Crystal record: Ru3Pt2 (P-3m1)

This crystal was derived from Ru3Ni2 (P-3m1; itself made from Pt2Al3 by substitution) by replacing Ni by Pt.

How was it computed?
We optimised the atoms and lattice with plane-wave PBE in Quantum ESPRESSO, keeping the symmetry. For comparison we relaxed it with the machine-learned potential MACE-MPA-0.

Computing times, on virtual CPUs of a shared server
Method | k-points | One run
PBE (Quantum ESPRESSO) | 11×11×8 | 77 s on 8 CPUs
r2SCAN (VASP) | 11×11×8 | not given
MACE-MPA-0 | n/a | under 1 s on 1 CPU
One run is the wall time to compute the 5-atom cell from scratch, at fixed geometry with those k-points, plus any analysis of its bands, orbitals and charges, which differs between methods.

A machine-learned potential finds that this structure, once disturbed, distorts and gains at least 352 meV per atom. The density of states is a broadened average over interpolated bands, and can be 20% or more from the value at the Fermi level itself.

Where are the atoms?
The crystal is trigonal (P-3m1). Its primitive cell in JSON:
{"lattice_angstrom": [[4.2333, 0.0, 0.0], [-2.1166, 3.6661, 0.0], [0.0, 0.0, 5.325]], "species": ["Pt", "Pt", "Ru", "Ru", "Ru"], "fractional": [[0.3333, 0.6667, 0.1338], [0.6667, 0.3333, 0.8662], [0.0, 0.0, 0.0], [0.3333, 0.6667, 0.6113], [0.6667, 0.3333, 0.3887]]}

What does the calculation predict?
Property | Method and value
Formation energy (eV/atom) | PBE gives 0.677, MACE-MPA-0 gives 0.646
Volume per atom (Å³) | PBE gives 16.53, MACE-MPA-0 gives 16.72
Density of states at E_F (states/eV per atom) | PBE gives 1.41

It has no band gap in PBE, and the states at the Fermi level are mainly Ru d and Pt d.

What is known of its stability?
At 0 K, MACE-MPA-0 finds it unstable against strain. In PBE it is unstable against its elements.